Relaxed structures: TiVSnS6

Sheets with different numbers of (0001) layers were taken from layered TiVSnS6, stacked as in the bulk. Each sheet stands free in vacuum, and its atoms and in-plane lattice relaxed.

TiVSnS6 (R3), relaxed in r2SCAN+D3(BJ) (VASP):
{"group": "R3", "cell": {"a": 6.077, "c": 16.966}, "sites": [["S", "9b", 0.0211, 0.3371, 0.2516], ["S", "9b", 0.0293, 0.6826, 0.4152], ["Sn", "3a", 0, 0, 0.0034], ["Ti", "3a", 0, 0, 0.3428], ["V", "3a", 0, 0, 0.6533]]}

A sheet of TiVSnS6 (R3), 1 layer, relaxed in r2SCAN+D3(BJ) (VASP):
9
Lattice="6.0736 0 0 -3.0368 5.2599 0 0 0 15.802" pbc="T T F"
S 2.127 0.011 6.508
S 5 1.837 6.508
S 1.983 3.412 6.508
V 3.037 1.753 7.647
Sn 0 0 7.975
Ti 0 3.507 8.077
S 3.905 0.08 9.293
S 1.153 1.838 9.293
S 4.052 3.342 9.293

A sheet of TiVSnS6 (R3), 1 layer, relaxed in rev-vdW-DF2 (VASP):
9
Lattice="6.0897 0 0 -3.0449 5.2739 0 0 0 15.802" pbc="T T F"
S 2.15 0.001 6.498
S 5.014 1.861 6.498
S 1.971 3.411 6.498
V 3.045 1.758 7.6
Sn 0 0 7.998
Ti 0 3.516 8.106
S 3.881 0.094 9.301
S 1.186 1.866 9.301
S 4.068 3.314 9.301

A sheet of TiVSnS6 (R3), 2 layers, relaxed in r2SCAN+D3(BJ) (VASP):
18
Lattice="6.0742 0 0 -3.0371 5.2604 0 0 0 21.3883" pbc="T T F"
S 2.169 0.075 6.473
S 4.925 1.841 6.473
S 2.018 3.344 6.473
Ti 0 3.507 7.7
Sn 0 0 7.787
V 3.037 1.753 8.106
S 3.943 0.019 9.255
S 1.082 1.836 9.255
S 4.087 3.405 9.255
S -0.902 1.771 12.132
S 1.954 3.594 12.132
S -1.053 5.156 12.132
V 0 3.507 13.283
Sn 3.037 1.753 13.592
Ti 0 0 13.692
S 0.872 1.828 14.914
S -1.89 3.591 14.914
S 1.018 5.101 14.914

A sheet of TiVSnS6 (R3), 2 layers, relaxed in rev-vdW-DF2 (VASP):
18
Lattice="6.095 0 0 -3.0475 5.2784 0 0 0 21.3883" pbc="T T F"
S 2.205 0.085 6.504
S 4.919 1.867 6.504
S 2.018 3.326 6.504
Ti 0 3.519 7.712
Sn 0 0 7.817
V 3.047 1.759 8.176
S 3.932 0.013 9.308
S 1.093 1.867 9.308
S 4.118 3.398 9.308
S -0.878 1.772 12.077
S 1.952 3.632 12.077
S -1.074 5.153 12.077
V 0 3.519 13.215
Sn 3.047 1.759 13.559
Ti 0 0 13.682
S 0.848 1.844 14.883
S -1.874 3.622 14.883
S 1.026 5.09 14.883
